Orthorhombic Au3In3Sb2 from first principles

This crystal was modelled from Ag3In3Sb2 (Pmm2; itself made from Ag3Sn by substitution) by replacing Ag by Au.

Method
VASP relaxed the cell in PBE, with PBE PAW potentials (In_d, Sb, Au), a 500 eV cutoff, Gaussian smearing of 0.1 eV. A copy was also relaxed with the machine-learned potential MACE-MPA-0.

Computing times, on virtual CPUs of a shared server
Method | k-points | One run
PBE (VASP) | 8×4×7 | 3.8 min on 2 CPUs
TPSS (VASP) | 8×4×7 | 3.1 min on 12 CPUs
MACE-MPA-0 | n/a | under 1 s on 1 CPU
One run is the wall time to compute the 8-atom cell from scratch, at fixed geometry with those k-points, plus any analysis of its bands, orbitals and charges, which differs between methods.

The density of states is a broadened average over interpolated bands, and can be 20% or more from the value at the Fermi level itself.

Structure
Orthorhombic, Pmm2 (No. 25), with a = 4.951 Å, b = 8.549 Å, c = 4.971 Å
Au 1b (0, 1/2, 0.258), 2h (1/2, 0.321, 0.031)
In 1c (1/2, 0, 0.126), 2g (0, 0.267, 0.793)
Sb 1a (0, 0, 0.445), 1d (1/2, 1/2, 0.524)

Stability
At 0 K, MACE-MPA-0 finds a vibration that is very soft or unstable.

Properties
Property | Method and value
Formation energy (eV/atom) | PBE gives −0.055, MACE-MPA-0 gives −0.071
Volume per atom (Å³) | PBE gives 26.30, MACE-MPA-0 gives 26.25
Bulk modulus (GPa) | MACE-MPA-0 gives 52
Density of states at E_F (states/eV per atom) | PBE gives 0.45

It has no band gap in PBE.